Relaxed structures: BaSr2Ti3O9

One point defect at a time was put into BaSr2Ti3O9: O vacancy (site 1 of 2); O vacancy (site 2 of 2); Ti vacancy (site 1 of 2). The perfect cell has 30 atoms. Its lattice was held, and the atoms relaxed.

A neutral O vacancy (site 1 of 2) in BaSr2Ti3O9 (P-3m1), 30-atom cell, spin-polarized, relaxed in r2SCAN (VASP):
29
Lattice="2.7886 4.83 0 2.7886 -4.83 0 0 0 -13.6481" pbc="T T T"
Ba 0.003 -0.002 -13.616
Ti 2.8 1.603 -12.485
Sr 2.782 -1.606 -11.353
O 1.396 0.821 -11.358
O 2.775 3.21 -11.358
O 4.16 0.818 -11.343
Ti 5.558 0.011 -10.243
Sr 2.779 1.616 -9.157
O 2.768 -3.19 -9.113
O 1.388 -0.801 -9.08
O 4.146 -0.802 -9.113
Ti 2.763 -1.595 -8.009
O 1.425 2.398 -6.854
Ba 0.002 -0.001 -6.839
O 1.438 -2.451 -6.74
O 2.842 -0.02 -6.74
Ti 2.709 1.656 -5.762
Sr 2.781 -1.605 -4.54
O 1.454 0.795 -4.508
O 2.828 3.173 -4.508
Ti 0.081 -0.047 -3.322
O 2.694 -3.189 -2.409
O 4.108 -0.738 -2.409
O 1.375 -0.794 -2.248
Sr 2.794 1.607 -2.233
Ti 2.805 -1.619 -1.104
O 1.432 2.394 -0.101
O 1.432 -2.425 0
O 2.816 -0.028 0

A neutral O vacancy (site 1 of 2) in BaSr2Ti3O9 (P-3m1), 30-atom cell, spin-polarized, relaxed in PBEsol (VASP):
29
Lattice="2.7741 4.805 0 2.7741 -4.805 0 0 0 -13.5789" pbc="T T T"
Ba 0.003 -0.001 -13.534
Ti 2.788 1.593 -12.426
Sr 2.766 -1.597 -11.298
O 1.388 0.818 -11.3
O 4.139 0.814 -11.287
O 2.76 3.194 -11.3
Ti 5.528 0.012 -10.193
O 2.746 -3.171 -9.064
O 4.119 -0.792 -9.064
Sr 2.766 1.606 -9.136
O 1.374 -0.793 -9.02
Ti 2.75 -1.588 -7.971
Ba 0.012 -0.007 -6.821
O 1.433 2.376 -6.839
O 1.451 -2.451 -6.674
O 2.849 -0.031 -6.674
Ti 2.688 1.652 -5.749
Sr 2.769 -1.598 -4.517
O 1.436 0.794 -4.486
O 2.805 3.164 -4.486
Ti 0.095 -0.055 -3.296
O 2.655 -3.162 -2.415
O 4.066 -0.718 -2.415
O 1.351 -0.78 -2.218
Sr 2.782 1.597 -2.205
Ti 2.796 -1.614 -1.099
O 1.431 2.377 -0.114
O 1.429 -2.414 0
O 2.805 -0.031 0

A neutral O vacancy (site 2 of 2) in BaSr2Ti3O9 (P-3m1), 30-atom cell, spin-polarized, relaxed in r2SCAN (VASP):
{"group": "C2/m", "cell": {"a": 9.66, "b": 5.577, "c": 13.648, "beta": 90.0}, "sites": [["Ba", "2a", 0, 0, 0], ["Ba", "2c", 0, 0, 0.5], ["O", "2d", 0, 0.5, 0.5], ["O", "4e", 0.25, 0.25, 0], ["O", "4f", 0.25, 0.25, 0.5], ["O", "4i", 0.1701, 0, 0.8288], ["O", "4i", 0.171, 0, 0.3278], ["O", "8j", 0.0782, 0.256, 0.163], ["O", "8j", 0.0808, 0.2514, 0.6685], ["Sr", "4i", 0.1652, 0.5, 0.8272], ["Sr", "4i", 0.1673, 0.5, 0.3362], ["Ti", "4i", 0.0036, 0, 0.253], ["Ti", "4i", 0.1647, 0.5, 0.5828], ["Ti", "4i", 0.1775, 0.5, 0.0908]]}

A neutral O vacancy (site 2 of 2) in BaSr2Ti3O9 (P-3m1), 30-atom cell, spin-polarized, relaxed in PBEsol (VASP) (doubtful):
{"group": "C2/m", "cell": {"a": 9.61, "b": 5.548, "c": 13.579, "beta": 90.0}, "sites": [["Ba", "2a", 0, 0, 0], ["Ba", "2c", 0, 0, 0.5], ["O", "2d", 0, 0.5, 0.5], ["O", "4e", 0.25, 0.25, 0], ["O", "4f", 0.25, 0.25, 0.5], ["O", "4i", 0.1718, 0, 0.8273], ["O", "4i", 0.1719, 0, 0.3269], ["O", "8j", 0.0756, 0.2566, 0.1613], ["O", "8j", 0.0799, 0.2513, 0.6683], ["Sr", "4i", 0.1647, 0.5, 0.8249], ["Sr", "4i", 0.1673, 0.5, 0.338], ["Ti", "4i", 0.0043, 0, 0.253], ["Ti", "4i", 0.1644, 0.5, 0.5827], ["Ti", "4i", 0.1794, 0.5, 0.0919]]}
